Relaxed structures: InSn2

Films of InSn2 with (001) faces were cut to different thicknesses. Each has the bulk's composition, and bare surfaces. The in-plane lattice was held at the bulk's, and all atoms relaxed.

InSn2 (I4/mmm), relaxed in r2SCAN (our DFT code):
{"group": "I4/mmm", "cell": {"a": 3.292, "c": 14.942}, "sites": [["In", "2a", 0, 0, 0], ["Sn", "4e", 0, 0, 0.3328]]}

InSn2 (I4/mmm), relaxed in PBEsol (our DFT code):
{"group": "I4/mmm", "cell": {"a": 3.27, "c": 14.709}, "sites": [["In", "2a", 0, 0, 0], ["Sn", "4e", 0, 0, 0.333]]}

InSn2 (I4/mmm), relaxed in r2SCAN+rVV10+SOC (our DFT code):
{"group": "I4/mmm", "cell": {"a": 3.272, "c": 14.819}, "sites": [["In", "2a", 0, 0, 0], ["Sn", "4e", 0, 0, 0.3332]]}

InSn2 (I4/mmm), relaxed in OFR2 (VASP):
{"group": "I4/mmm", "cell": {"a": 3.258, "c": 14.803}, "sites": [["In", "2a", 0, 0, 0], ["Sn", "4e", 0, 0, 0.3332]]}

InSn2 (I4/mmm), relaxed in TM (VASP):
{"group": "I4/mmm", "cell": {"a": 3.247, "c": 14.54}, "sites": [["In", "2a", 0, 0, 0], ["Sn", "4e", 0, 0, 0.3322]]}

InSn2 (I4/mmm), relaxed in WC (SIESTA):
{"group": "I4/mmm", "cell": {"a": 3.294, "c": 14.787}, "sites": [["In", "2a", 0, 0, 0], ["Sn", "4e", 0, 0, 0.3336]]}

The (001) surface of InSn2 (I4/mmm), 7.4 Å film, relaxed in r2SCAN (our DFT code):
3
Lattice="3.2938 0 0 0 3.2938 0 0 0 17.9128" pbc="T T F"
Sn 0 0 6.543
In 1.647 1.647 8.956
Sn 0 0 11.37

The (001) surface of InSn2 (I4/mmm), 7.4 Å film, relaxed in PBEsol (our DFT code):
3
Lattice="3.27 0 0 0 3.27 0 0 0 17.9128" pbc="T T F"
Sn 0 0 6.566
In 1.635 1.635 8.956
Sn 0 0 11.347

The (001) surface of InSn2 (I4/mmm), 7.4 Å film, relaxed in r2SCAN+rVV10+SOC (our DFT code):
3
Lattice="3.2722 0 0 0 3.2722 0 0 0 17.9128" pbc="T T F"
Sn 0 0 6.552
In 1.636 1.636 8.956
Sn 0 0 11.361

The (001) surface of InSn2 (I4/mmm), 7.4 Å film, relaxed in TM (VASP):
3
Lattice="3.2456 0 0 0 3.2456 0 0 0 17.9128" pbc="T T F"
Sn 0 0 6.591
In 1.623 1.623 8.956
Sn 0 0 11.322

The (001) surface of InSn2 (I4/mmm), 7.4 Å film, relaxed in WC (SIESTA):
3
Lattice="3.2932 0 0 0 3.2932 0 0 0 17.9128" pbc="T T F"
Sn 0 0 6.55
In 1.647 1.647 8.956
Sn 0 0 11.363

The (001) surface of InSn2 (I4/mmm), 14.7 Å film, relaxed in r2SCAN (our DFT code):
6
Lattice="3.2938 0 0 0 3.2938 0 0 0 25.2671" pbc="T T F"
Sn 0 0 6.552
In 1.647 1.647 8.886
Sn 0 0 11.408
Sn 1.647 1.647 13.859
In 0 0 16.381
Sn 1.647 1.647 18.715

The (001) surface of InSn2 (I4/mmm), 14.7 Å film, relaxed in PBEsol (our DFT code):
6
Lattice="3.27 0 0 0 3.27 0 0 0 25.2671" pbc="T T F"
Sn 0 0 6.625
In 1.635 1.635 8.944
Sn 0 0 11.419
Sn 1.635 1.635 13.848
In 0 0 16.323
Sn 1.635 1.635 18.642

The (001) surface of InSn2 (I4/mmm), 14.7 Å film, relaxed in r2SCAN+rVV10+SOC (our DFT code):
6
Lattice="3.2722 0 0 0 3.2722 0 0 0 25.2671" pbc="T T F"
Sn 0 0 6.578
In 1.636 1.636 8.909
Sn 0 0 11.409
Sn 1.636 1.636 13.858
In 0 0 16.358
Sn 1.636 1.636 18.689

The (001) surface of InSn2 (I4/mmm), 14.7 Å film, relaxed in WC (SIESTA):
6
Lattice="3.2932 0 0 0 3.2932 0 0 0 25.2671" pbc="T T F"
Sn 0 0 6.581
In 1.647 1.647 8.919
Sn 0 0 11.406
Sn 1.647 1.647 13.862
In 0 0 16.348
Sn 1.647 1.647 18.686

The (001) surface of InSn2 (I4/mmm), 22.1 Å film, relaxed in r2SCAN (our DFT code):
9
Lattice="3.2938 0 0 0 3.2938 0 0 0 32.6215" pbc="T T F"
Sn 0 0 6.447
In 1.647 1.647 8.796
Sn 0 0 11.318
Sn 1.647 1.647 13.781
In 0 0 16.311
Sn 1.647 1.647 18.841
Sn 0 0 21.304
In 1.647 1.647 23.825
Sn 0 0 26.175

The (001) surface of InSn2 (I4/mmm), 22.1 Å film, relaxed in PBEsol (our DFT code):
9
Lattice="3.27 0 0 0 3.27 0 0 0 32.6215" pbc="T T F"
Sn 0 0 6.597
In 1.635 1.635 8.931
Sn 0 0 11.398
Sn 1.635 1.635 13.827
In 0 0 16.311
Sn 1.635 1.635 18.795
Sn 0 0 21.223
In 1.635 1.635 23.69
Sn 0 0 26.024

The (001) surface of InSn2 (I4/mmm), 22.1 Å film, relaxed in r2SCAN+rVV10+SOC (our DFT code):
9
Lattice="3.2722 0 0 0 3.2722 0 0 0 32.6215" pbc="T T F"
Sn 0 0 6.507
In 1.636 1.636 8.853
Sn 0 0 11.349
Sn 1.636 1.636 13.81
In 0 0 16.311
Sn 1.636 1.636 18.812
Sn 0 0 21.273
In 1.636 1.636 23.768
Sn 0 0 26.114

The (001) surface of InSn2 (I4/mmm), 22.1 Å film, relaxed in WC (SIESTA):
9
Lattice="3.2932 0 0 0 3.2932 0 0 0 32.6215" pbc="T T F"
Sn 0 0 6.522
In 1.647 1.647 8.873
Sn 0 0 11.35
Sn 1.647 1.647 13.816
In 0 0 16.311
Sn 1.647 1.647 18.805
Sn 0 0 21.272
In 1.647 1.647 23.749
Sn 0 0 26.099
